Relaxed structures: CuHfTiBi3

Shear strain was applied to CuHfTiBi3 between [001] and [100]. The strain is the decrease of the right angle between them, in hundredths of a radian. Indices refer to the conventional cell of the ordered crystal (Pmm2). On the tetragonal axes of the simpler crystal in which Ti and Hf aren't told apart, [001] is of the type <001> and [100] is of the type <100>. Only the atoms relaxed in the strained cells.

CuHfTiBi3 (Pmm2), +2.25% shear strain between [001] and [100], relaxed in PBEsol (VASP):
{"group": "Pm", "cell": {"a": 3.875, "b": 3.99, "c": 8.495, "beta": 91.29}, "sites": [["Bi", "1a", 0.5009, 0, 0.6386], ["Bi", "1b", 0.5037, 0.5, 0.9963], ["Bi", "1b", 0.9995, 0.5, 0.3838], ["Cu", "1a", 0.9994, 0, 0.9826], ["Hf", "1a", 0.4941, 0, 0.2589], ["Ti", "1b", 0.0024, 0.5, 0.7397]]}

CuHfTiBi3 (Pmm2), +4.5% shear strain between [001] and [100], relaxed in PBEsol (VASP):
{"group": "Pm", "cell": {"a": 3.876, "b": 3.99, "c": 8.497, "beta": 92.58}, "sites": [["Bi", "1a", 0.5023, 0, 0.64], ["Bi", "1b", 0.5085, 0.5, 0.9976], ["Bi", "1b", 0.9976, 0.5, 0.3849], ["Cu", "1a", 0.9993, 0, 0.9781], ["Hf", "1a", 0.4868, 0, 0.2591], ["Ti", "1b", 0.0054, 0.5, 0.7402]]}

CuHfTiBi3 (Pmm2), +6.75% shear strain between [001] and [100], relaxed in PBEsol (VASP):
{"group": "Pm", "cell": {"a": 3.877, "b": 3.99, "c": 8.499, "beta": 93.87}, "sites": [["Bi", "1a", 0.5032, 0, 0.6415], ["Bi", "1b", 0.5155, 0.5, 0.9992], ["Bi", "1b", 0.9945, 0.5, 0.3866], ["Cu", "1a", 0.0004, 0, 0.9727], ["Hf", "1a", 0.4776, 0, 0.2592], ["Ti", "1b", 0.0088, 0.5, 0.7407]]}
